Relaxed structures: Zr3VO8

Films of Zr3VO8 with (001) faces were cut to different thicknesses. Each has the bulk's composition, and bare surfaces. Indices refer to the conventional cell of the ordered crystal (Immm). On the tetragonal axes of the simpler crystal in which Zr and V aren't told apart, (001) is of the type {110}. The in-plane lattice was held at the bulk's, and all atoms relaxed.

The (001) surface of Zr3VO8 (Immm), 3.4 Å film, spin-polarized, relaxed in PBE (Quantum ESPRESSO):
12
Lattice="6.3565 0 0 0 6.8183 0 0 0 15.5634" pbc="T T F"
O 1.77 0 6.564
O 4.587 0 6.564
Zr 0 0 7.782
V 3.178 0 7.782
O 0 2.135 7.782
O 3.178 2.115 7.782
Zr 1.617 3.409 7.782
Zr 4.739 3.409 7.782
O 0 4.683 7.782
O 3.178 4.703 7.782
O 1.77 0 8.999
O 4.587 0 8.999

The (001) surface of Zr3VO8 (Immm), 6.8 Å film, spin-polarized, relaxed in PBE (Quantum ESPRESSO):
24
Lattice="6.3565 0 0 0 6.8183 0 0 0 18.9731" pbc="T T F"
O 1.733 0 6.441
O 4.623 0 6.441
V 3.178 0 7.424
Zr 0 0 7.522
O 0 2.113 7.58
O 3.178 2.08 7.621
O 0 4.705 7.58
O 3.178 4.738 7.621
Zr 1.61 3.409 8.007
Zr 4.747 3.409 8.007
O 1.598 0 9.022
O 4.759 0 9.022
O 1.581 3.409 9.951
O 4.776 3.409 9.951
Zr 1.569 0 10.966
Zr 4.788 0 10.966
O 0 1.329 11.352
O 3.178 1.296 11.393
O 0 5.489 11.352
O 3.178 5.522 11.393
V 0 3.409 11.549
Zr 3.178 3.409 11.451
O 1.445 3.409 12.532
O 4.912 3.409 12.532

The (001) surface of Zr3VO8 (Immm), 10.2 Å film, spin-polarized, relaxed in PBE (Quantum ESPRESSO):
36
Lattice="6.3565 0 0 0 6.8183 0 0 0 22.3827" pbc="T T F"
O 1.779 0 6.492
O 4.578 0 6.492
V 3.178 0 7.463
O 0 2.112 7.472
O 0 4.707 7.472
O 3.178 2.081 7.583
O 3.178 4.737 7.583
Zr 0 0 7.759
Zr 1.599 3.409 7.876
Zr 4.757 3.409 7.876
O 1.586 0 9.066
O 4.77 0 9.066
O 1.541 3.409 9.832
O 4.815 3.409 9.832
Zr 1.576 0 11.191
Zr 4.781 0 11.191
O 0 1.411 11.191
O 3.178 1.357 11.191
V 0 3.409 11.191
Zr 3.178 3.409 11.191
O 0 5.408 11.191
O 3.178 5.461 11.191
O 1.541 3.409 12.551
O 4.815 3.409 12.551
O 1.586 0 13.317
O 4.77 0 13.317
Zr 1.599 3.409 14.506
Zr 4.757 3.409 14.506
Zr 0 0 14.624
O 3.178 2.081 14.799
O 3.178 4.737 14.799
V 3.178 0 14.92
O 0 2.112 14.911
O 0 4.707 14.911
O 1.779 0 15.891
O 4.578 0 15.891
